Relaxed structures: Zn2SSe

In strained Zn2SSe, one Se atom in 8 was replaced by Cl or Sb. All runs used one cell of 32 atoms, in which the atoms and the lattice normal to the strained plane relaxed.

Zn2SSe (P-4m2), under +3% of biaxial strain in the (001) plane, relaxed in PBE (VASP):
{"group": "P-4m2", "cell": {"a": 4.073, "c": 5.392}, "sites": [["S", "1a", 0, 0, 0], ["Se", "1c", 0.5, 0.5, 0.5], ["Zn", "2g", 0, 0.5, 0.2365]]}

Cl substituting for Se in Zn2SSe (P-4m2), under +3% of biaxial strain in the (001) plane, 1 in 8, relaxed in PBE (VASP):
{"group": "I-42m", "cell": {"a": 11.52, "c": 10.934}, "sites": [["Cl", "2b", 0, 0, 0.5], ["S", "16j", 0.001, 0.2495, 0.7498], ["Se", "2a", 0, 0, 0], ["Se", "4c", 0, 0.5, 0], ["Se", "8i", 0.2498, 0.2498, 0.5015], ["Zn", "8i", 0.1248, 0.1248, 0.8691], ["Zn", "8i", 0.1329, 0.1329, 0.3588], ["Zn", "16j", 0.124, 0.3755, 0.1317]]}

Sb substituting for Se in Zn2SSe (P-4m2), under +3% of biaxial strain in the (001) plane, 1 in 8, relaxed in PBE (VASP):
{"group": "I-42m", "cell": {"a": 11.52, "c": 10.922}, "sites": [["S", "16j", 0.0001, 0.2525, 0.7533], ["Sb", "2b", 0, 0, 0.5], ["Se", "2a", 0, 0, 0], ["Se", "4c", 0, 0.5, 0], ["Se", "8i", 0.2491, 0.2491, 0], ["Zn", "8i", 0.1245, 0.1245, 0.8688], ["Zn", "8i", 0.1286, 0.1286, 0.3617], ["Zn", "16j", 0.1234, 0.3743, 0.6306]]}
